Relaxed structures: Mg4ScAg

In Mg4ScAg, every Sc atom was replaced by Ti, Zr or Hf. Each began in the structure of Mg4ScAg, and the atoms and the lattice relaxed within its symmetry.

Mg4ScAg (P4/mmm), relaxed in AM05+SOC (VASP):
{"group": "P4/mmm", "cell": {"a": 3.292, "c": 11.626}, "sites": [["Ag", "1d", 0.5, 0.5, 0.5], ["Mg", "2g", 0, 0, 0.3612], ["Mg", "2h", 0.5, 0.5, 0.1836], ["Sc", "1a", 0, 0, 0]]}

Mg4ScAg (P4/mmm), relaxed in r2SCAN+rVV10 (VASP):
{"group": "P4/mmm", "cell": {"a": 3.3, "c": 11.56}, "sites": [["Ag", "1d", 0.5, 0.5, 0.5], ["Mg", "2g", 0, 0, 0.3615], ["Mg", "2h", 0.5, 0.5, 0.1859], ["Sc", "1a", 0, 0, 0]]}

Mg4ScAg (P4/mmm), relaxed in TM (VASP):
{"group": "P4/mmm", "cell": {"a": 3.289, "c": 11.499}, "sites": [["Ag", "1d", 0.5, 0.5, 0.5], ["Mg", "2g", 0, 0, 0.3596], ["Mg", "2h", 0.5, 0.5, 0.1851], ["Sc", "1a", 0, 0, 0]]}

Mg4TiAg (P4/mmm), relaxed in AM05+SOC (VASP):
{"group": "P4/mmm", "cell": {"a": 3.201, "c": 11.404}, "sites": [["Ag", "1d", 0.5, 0.5, 0.5], ["Mg", "2g", 0, 0, 0.3534], ["Mg", "2h", 0.5, 0.5, 0.1669], ["Ti", "1a", 0, 0, 0]]}

Mg4TiAg (P4/mmm), relaxed in r2SCAN+rVV10 (VASP):
{"group": "P4/mmm", "cell": {"a": 3.209, "c": 11.335}, "sites": [["Ag", "1d", 0.5, 0.5, 0.5], ["Mg", "2g", 0, 0, 0.3532], ["Mg", "2h", 0.5, 0.5, 0.168], ["Ti", "1a", 0, 0, 0]]}

Mg4TiAg (P4/mmm), relaxed in TM (VASP):
{"group": "P4/mmm", "cell": {"a": 3.193, "c": 11.337}, "sites": [["Ag", "1d", 0.5, 0.5, 0.5], ["Mg", "2g", 0, 0, 0.3516], ["Mg", "2h", 0.5, 0.5, 0.168], ["Ti", "1a", 0, 0, 0]]}

Mg4ZrAg (P4/mmm), relaxed in AM05+SOC (VASP):
{"group": "P4/mmm", "cell": {"a": 3.255, "c": 11.577}, "sites": [["Ag", "1d", 0.5, 0.5, 0.5], ["Mg", "2g", 0, 0, 0.3596], ["Mg", "2h", 0.5, 0.5, 0.1801], ["Zr", "1a", 0, 0, 0]]}

Mg4ZrAg (P4/mmm), relaxed in r2SCAN+rVV10 (VASP):
{"group": "P4/mmm", "cell": {"a": 3.268, "c": 11.513}, "sites": [["Ag", "1d", 0.5, 0.5, 0.5], ["Mg", "2g", 0, 0, 0.36], ["Mg", "2h", 0.5, 0.5, 0.1823], ["Zr", "1a", 0, 0, 0]]}

Mg4ZrAg (P4/mmm), relaxed in TM (VASP):
{"group": "P4/mmm", "cell": {"a": 3.256, "c": 11.475}, "sites": [["Ag", "1d", 0.5, 0.5, 0.5], ["Mg", "2g", 0, 0, 0.3582], ["Mg", "2h", 0.5, 0.5, 0.1818], ["Zr", "1a", 0, 0, 0]]}

Mg4HfAg (P4/mmm), relaxed in AM05+SOC (VASP):
{"group": "P4/mmm", "cell": {"a": 3.109, "c": 12.656}, "sites": [["Ag", "1d", 0.5, 0.5, 0.5], ["Hf", "1a", 0, 0, 0], ["Mg", "2g", 0, 0, 0.3573], ["Mg", "2h", 0.5, 0.5, 0.1752]]}

Mg4HfAg (P4/mmm), relaxed in r2SCAN+rVV10 (VASP) (doubtful: it relaxed to a cell whose proportions differ from the given one's by over 8%):
{"group": "P4/mmm", "cell": {"a": 3.242, "c": 11.536}, "sites": [["Ag", "1d", 0.5, 0.5, 0.5], ["Hf", "1a", 0, 0, 0], ["Mg", "2g", 0, 0, 0.3588], ["Mg", "2h", 0.5, 0.5, 0.1795]]}

Mg4HfAg (P4/mmm), relaxed in TM (VASP):
{"group": "P4/mmm", "cell": {"a": 3.111, "c": 12.512}, "sites": [["Ag", "1d", 0.5, 0.5, 0.5], ["Hf", "1a", 0, 0, 0], ["Mg", "2g", 0, 0, 0.3557], ["Mg", "2h", 0.5, 0.5, 0.1762]]}

Mg4TiAg (P4/mmm), held on the lattice of Mg4ScAg, relaxed in PBEsol (our DFT code):
{"group": "P4/mmm", "cell": {"a": 3.284, "c": 11.631}, "sites": [["Ag", "1d", 0.5, 0.5, 0.5], ["Mg", "2g", 0, 0, 0.3568], ["Mg", "2h", 0.5, 0.5, 0.1643], ["Ti", "1a", 0, 0, 0]]}

Mg4TiAg (P4/mmm), held on the lattice of Mg4ScAg, relaxed in AM05+SOC (VASP):
{"group": "P4/mmm", "cell": {"a": 3.291, "c": 11.629}, "sites": [["Ag", "1d", 0.5, 0.5, 0.5], ["Mg", "2g", 0, 0, 0.3561], ["Mg", "2h", 0.5, 0.5, 0.1651], ["Ti", "1a", 0, 0, 0]]}

Mg4TiAg (P4/mmm), held on the lattice of Mg4ScAg, relaxed in r2SCAN+rVV10 (VASP):
{"group": "P4/mmm", "cell": {"a": 3.3, "c": 11.562}, "sites": [["Ag", "1d", 0.5, 0.5, 0.5], ["Mg", "2g", 0, 0, 0.3558], ["Mg", "2h", 0.5, 0.5, 0.1663], ["Ti", "1a", 0, 0, 0]]}

Mg4TiAg (P4/mmm), held on the lattice of Mg4ScAg, relaxed in TM (VASP):
{"group": "P4/mmm", "cell": {"a": 3.289, "c": 11.497}, "sites": [["Ag", "1d", 0.5, 0.5, 0.5], ["Mg", "2g", 0, 0, 0.3538], ["Mg", "2h", 0.5, 0.5, 0.1664], ["Ti", "1a", 0, 0, 0]]}
